Relaxed structures: MgRuAs

One point defect at a time was put into MgRuAs: As vacancy (next to 3 Mg and 6 Ru); Ru vacancy. The perfect cell has 54 atoms. Its lattice was held, and the atoms relaxed.

MgRuAs (P-62m), relaxed in PBEsol:
{"group": "P-62m", "cell": {"a": 6.671, "c": 3.594}, "sites": [["As", "1b", 0, 0, 0.5], ["As", "2c", "1/3", "2/3", 0], ["Mg", "3g", 0, 0.5975, 0.5], ["Ru", "3f", 0, 0.251, 0]]}

A neutral As vacancy (next to 3 Mg and 6 Ru) in MgRuAs (P-62m), 54-atom cell, relaxed in r2SCAN:
{"group": "R3m", "cell": {"a": 11.616, "c": 21.588}, "sites": [["As", "3a", 0, 0, 0.1726], ["As", "3a", 0, 0, 0.3356], ["As", "3a", 0, 0, 0.5018], ["As", "3a", 0, 0, 0.6658], ["As", "3a", 0, 0, 0.8267], ["As", "18c", 0.002, 0.3296, 0.9189], ["As", "18c", 0.0028, 0.341, 0.7476], ["Mg", "9b", 0.0605, 0.5302, 0.3336], ["Mg", "9b", 0.063, 0.5315, 0.8367], ["Mg", "9b", 0.0643, 0.5321, 0.4978], ["Mg", "9b", 0.0657, 0.5329, 0.1653], ["Mg", "9b", 0.067, 0.5335, 0], ["Mg", "9b", 0.0933, 0.1866, 0.9989], ["Ru", "9b", 0.168, 0.084, 0.4188], ["Ru", "9b", 0.1699, 0.0849, 0.2529], ["Ru", "9b", 0.1702, 0.0851, 0.5852], ["Ru", "9b", 0.172, 0.086, 0.7457], ["Ru", "9b", 0.1726, 0.0863, 0.0954], ["Ru", "9b", 0.1741, 0.0871, 0.9026]]}

A neutral As vacancy (next to 3 Mg and 6 Ru) in MgRuAs (P-62m), 54-atom cell, relaxed in PBEsol:
{"group": "R3m", "cell": {"a": 11.555, "c": 21.561}, "sites": [["As", "3a", 0, 0, 0.1735], ["As", "3a", 0, 0, 0.3359], ["As", "3a", 0, 0, 0.5018], ["As", "3a", 0, 0, 0.6657], ["As", "3a", 0, 0, 0.8259], ["As", "18c", 0.0022, 0.3292, 0.9192], ["As", "18c", 0.0033, 0.3419, 0.7473], ["Mg", "9b", 0.0604, 0.5302, 0.3336], ["Mg", "9b", 0.0625, 0.5312, 0.8371], ["Mg", "9b", 0.0638, 0.5319, 0.4975], ["Mg", "9b", 0.0652, 0.5326, 0.1651], ["Mg", "9b", 0.0664, 0.5332, 0.0001], ["Mg", "9b", 0.0934, 0.1869, 0.9988], ["Ru", "9b", 0.1682, 0.0841, 0.4186], ["Ru", "9b", 0.1702, 0.0851, 0.2537], ["Ru", "9b", 0.1704, 0.0852, 0.585], ["Ru", "9b", 0.1714, 0.0857, 0.0954], ["Ru", "9b", 0.1724, 0.0862, 0.7454], ["Ru", "9b", 0.1734, 0.0867, 0.9025]]}

A neutral Ru vacancy in MgRuAs (P-62m), 54-atom cell, relaxed in r2SCAN:
53
Lattice="-3.3532 -5.8079 -7.196 3.3532 -5.8079 7.196 -6.7064 0 7.196" pbc="T T T"
Mg -2.025 -8.109 -3.596
Mg -6.059 -5.777 -3.607
As -3.378 -5.764 -3.62
Mg -2.027 -3.449 -3.607
Ru -4.18 -7.284 -1.808
Ru -1.662 -5.83 -1.808
Ru -4.185 -4.367 -1.767
As -0.02 -11.58 0.019
As -3.322 -5.861 0.011
Mg -6.027 -5.812 -0.004
Mg -2.013 -3.494 -0.004
Mg -1.966 -8.211 0.071
As -3.366 -9.672 1.802
As -6.732 -7.727 1.797
As 0 -7.729 1.802
Ru -4.245 -7.241 1.822
Ru -8.378 -5.784 1.798
Ru -1.666 -5.752 1.822
Ru -4.196 -4.348 1.774
As -6.709 -3.872 1.799
As -0.002 -3.841 1.797
As -3.352 -1.934 1.799
Ru -0.862 -1.444 1.798
Mg -1.978 -8.19 3.547
Mg -5.349 -9.293 3.574
Mg -6.04 -5.803 3.602
As -3.35 -5.814 3.6
Mg 0.663 -5.822 3.574
Mg -2.014 -3.478 3.602
Mg -5.355 -2.341 3.598
As -3.347 -9.682 5.398
As -6.715 -7.758 5.403
As -0.001 -7.75 5.398
Ru -4.2 -7.279 5.392
Ru -1.655 -5.81 5.392
Ru -4.191 -4.356 5.408
As -6.711 -3.884 5.389
As 0.017 -3.872 5.403
As -3.34 -1.938 5.389
Ru -7.545 -1.466 5.394
Ru -5.017 -0.007 5.394
Mg -5.384 -9.262 7.209
Mg -2.004 -8.144 7.203
Mg -6.051 -5.818 7.216
As -3.347 -5.818 7.189
Mg 0.653 -5.776 7.209
Mg -1.995 -3.477 7.216
Mg -5.374 -2.309 7.172
Ru -4.168 -7.273 8.987
Ru -1.677 -5.835 8.987
Ru -4.196 -4.347 8.985
As -3.346 -5.82 10.788
Ru -4.192 -4.354 12.581

A neutral Ru vacancy in MgRuAs (P-62m), 54-atom cell, relaxed in PBEsol:
53
Lattice="-3.3356 -5.7774 -7.1871 3.3356 -5.7774 7.1871 -6.6712 0 7.1871" pbc="T T T"
Mg -2.014 -8.067 -3.599
Mg -6.039 -5.755 -3.6
As -3.369 -5.72 -3.635
Mg -2.003 -3.425 -3.6
Ru -4.159 -7.241 -1.823
Ru -8.33 -5.783 -1.78
Ru -1.656 -5.796 -1.823
Ru -4.165 -4.341 -1.767
Ru -0.834 -1.454 -1.78
As -0.029 -11.505 0.04
Mg -5.999 -5.783 -0.003
As -3.302 -5.835 0.003
Mg -1.999 -3.473 -0.003
Mg -1.953 -8.173 0.062
As -3.346 -9.625 1.802
As -6.689 -7.692 1.795
As 0.001 -7.692 1.802
Ru -4.215 -7.21 1.82
Ru -8.323 -5.756 1.797
Ru -1.655 -5.732 1.82
Ru -4.172 -4.329 1.762
As -6.666 -3.849 1.796
As -0.001 -3.83 1.795
As -3.34 -1.929 1.796
Ru -0.861 -1.447 1.797
Mg -5.32 -9.242 3.574
Mg -1.968 -8.146 3.551
Mg -6.016 -5.771 3.595
As -3.337 -5.775 3.594
Mg 0.657 -5.791 3.574
Mg -2.001 -3.453 3.595
Mg -5.322 -2.336 3.6
As -3.332 -9.631 5.393
As -6.681 -7.714 5.391
As 0 -7.707 5.393
Ru -4.179 -7.239 5.38
Ru -1.648 -5.778 5.38
Ru -4.171 -4.331 5.408
As -6.676 -3.861 5.387
As 0.014 -3.849 5.391
As -3.326 -1.926 5.387
Mg -5.346 -9.206 7.199
Mg -1.991 -8.107 7.187
Mg -6.026 -5.79 7.203
As -3.328 -5.791 7.18
Mg 0.639 -5.75 7.199
Mg -1.98 -3.454 7.203
Mg -5.346 -2.295 7.173
Ru -4.146 -7.236 8.978
Ru -1.668 -5.805 8.978
Ru -4.173 -4.327 8.977
As -3.326 -5.795 10.784
Ru -4.172 -4.329 12.567
